Relaxed structures: MgSnGe2O6

In MgSnGe2O6, every Mg atom was replaced by Cu or Cd. Each began in the structure of MgSnGe2O6, and the atoms and the lattice relaxed within its symmetry.

MgSnGe2O6 (R3), relaxed in vdW-DF3-opt2 (Quantum ESPRESSO):
{"group": "R3", "cell": {"a": 5.072, "c": 17.832}, "sites": [["Ge", "3a", 0, 0, 0.1759], ["Ge", "3a", 0, 0, 0.8473], ["Mg", "3a", 0, 0, 0.5358], ["O", "9b", 0.0014, 0.3396, 0.4552], ["O", "9b", 0.0399, 0.7037, 0.9033], ["Sn", "3a", 0, 0, 0.3656]]}

MgSnGe2O6 (R3), relaxed in LDA (VASP) (doubtful: it relaxed to a cell whose proportions differ from the given one's by over 8%):
{"group": "R3", "cell": {"a": 5.033, "c": 17.243}, "sites": [["Ge", "3a", 0, 0, 0.1745], ["Ge", "3a", 0, 0, 0.8485], ["Mg", "3a", 0, 0, 0.5334], ["O", "9b", 0.0036, 0.3408, 0.4556], ["O", "9b", 0.0385, 0.6993, 0.9066], ["Sn", "3a", 0, 0, 0.3571]]}

CuSnGe2O6 (R3), unstable to distortion according to a learned potential, relaxed in rVV10 (our DFT code):
{"group": "R3", "cell": {"a": 5.165, "c": 15.702}, "sites": [["Cu", "3a", 0, 0, 0.4068], ["Ge", "3a", 0, 0, 0.157], ["Ge", "3a", 0, 0, 0.8352], ["O", "9b", 0.0096, 0.6257, 0.4256], ["O", "9b", 0.0398, 0.3387, 0.8967], ["Sn", "3a", 0, 0, 0.6341]]}

CuSnGe2O6 (R3), unstable to distortion according to a learned potential, relaxed in vdW-DF3-opt2 (Quantum ESPRESSO):
{"group": "R3", "cell": {"a": 5.111, "c": 15.485}, "sites": [["Cu", "3a", 0, 0, 0.5922], ["Ge", "3a", 0, 0, 0.1651], ["Ge", "3a", 0, 0, 0.843], ["O", "9b", 0.0055, 0.3728, 0.4365], ["O", "9b", 0.0522, 0.7089, 0.9084], ["Sn", "3a", 0, 0, 0.3652]]}

CuSnGe2O6 (R3), unstable to distortion according to a learned potential, relaxed in LDA (VASP):
{"group": "R3", "cell": {"a": 5.064, "c": 15.074}, "sites": [["Cu", "3a", 0, 0, 0.5936], ["Ge", "3a", 0, 0, 0.1639], ["Ge", "3a", 0, 0, 0.8436], ["O", "9b", 0.0074, 0.3722, 0.4351], ["O", "9b", 0.0513, 0.7055, 0.9102], ["Sn", "3a", 0, 0, 0.363]]}

CdSnGe2O6 (R3), unstable to distortion according to a learned potential, relaxed in rVV10 (our DFT code) (doubtful: it relaxed to a cell whose proportions differ from the given one's by over 8%):
{"group": "R3", "cell": {"a": 5.17, "c": 17.072}, "sites": [["Cd", "3a", 0, 0, 0.3767], ["Ge", "3a", 0, 0, 0.1625], ["Ge", "3a", 0, 0, 0.8336], ["O", "9b", 0.0017, 0.6219, 0.4375], ["O", "9b", 0.049, 0.3378, 0.8972], ["Sn", "3a", 0, 0, 0.6229]]}

CdSnGe2O6 (R3), unstable to distortion according to a learned potential, relaxed in vdW-DF3-opt2 (Quantum ESPRESSO) (doubtful: it relaxed to a cell whose proportions differ from the given one's by over 8%):
{"group": "R3", "cell": {"a": 5.105, "c": 17.127}, "sites": [["Cd", "3a", 0, 0, 0.3784], ["Ge", "3a", 0, 0, 0.163], ["Ge", "3a", 0, 0, 0.833], ["O", "9b", 0.0013, 0.621, 0.4382], ["O", "9b", 0.0466, 0.3371, 0.8962], ["Sn", "3a", 0, 0, 0.6221]]}

CdSnGe2O6 (R3), unstable to distortion according to a learned potential, relaxed in LDA (VASP) (doubtful: it relaxed to a cell whose proportions differ from the given one's by over 8%):
{"group": "R3", "cell": {"a": 5.079, "c": 16.327}, "sites": [["Cd", "3a", 0, 0, 0.3685], ["Ge", "3a", 0, 0, 0.1619], ["Ge", "3a", 0, 0, 0.8342], ["O", "9b", 0.0031, 0.6294, 0.4365], ["O", "9b", 0.0548, 0.3397, 0.9], ["Sn", "3a", 0, 0, 0.6259]]}

CdSnGe2O6 (R3), held on the lattice of MgSnGe2O6, relaxed in r2SCAN+rVV10 (our DFT code) (doubtful: two programs disagree under rVV10):
{"group": "R3", "cell": {"a": 5.02, "c": 18.64}, "sites": [["Cd", "3a", 0, 0, 0.3959], ["Ge", "3a", 0, 0, 0.1642], ["Ge", "3a", 0, 0, 0.8313], ["O", "9b", 0.0306, 0.3341, 0.8888], ["O", "9b", 0.0544, 0.7208, 0.7763], ["Sn", "3a", 0, 0, 0.6131]]}

CdSnGe2O6 (R3), held on the lattice of MgSnGe2O6, relaxed in rVV10 (our DFT code) (doubtful: two programs disagree under rVV10):
{"group": "R3", "cell": {"a": 5.127, "c": 17.711}, "sites": [["Cd", "3a", 0, 0, 0.3839], ["Ge", "3a", 0, 0, 0.1634], ["Ge", "3a", 0, 0, 0.8325], ["O", "9b", 0.0009, 0.6177, 0.4389], ["O", "9b", 0.0417, 0.3361, 0.8943], ["Sn", "3a", 0, 0, 0.6205]]}

CdSnGe2O6 (R3), held on the lattice of MgSnGe2O6, relaxed in vdW-DF3-opt2 (Quantum ESPRESSO):
{"group": "R3", "cell": {"a": 5.073, "c": 17.768}, "sites": [["Cd", "3a", 0, 0, 0.6131], ["Ge", "3a", 0, 0, 0.1678], ["Ge", "3a", 0, 0, 0.8363], ["O", "9b", 0.0021, 0.3723, 0.4402], ["O", "9b", 0.0519, 0.7181, 0.8939], ["Sn", "3a", 0, 0, 0.3804]]}

CdSnGe2O6 (R3), held on the lattice of MgSnGe2O6, relaxed in LDA (VASP):
{"group": "R3", "cell": {"a": 5.033, "c": 17.243}, "sites": [["Cd", "3a", 0, 0, 0.6193], ["Ge", "3a", 0, 0, 0.1675], ["Ge", "3a", 0, 0, 0.8365], ["O", "9b", 0.0031, 0.3749, 0.4381], ["O", "9b", 0.046, 0.7115, 0.8948], ["Sn", "3a", 0, 0, 0.3781]]}
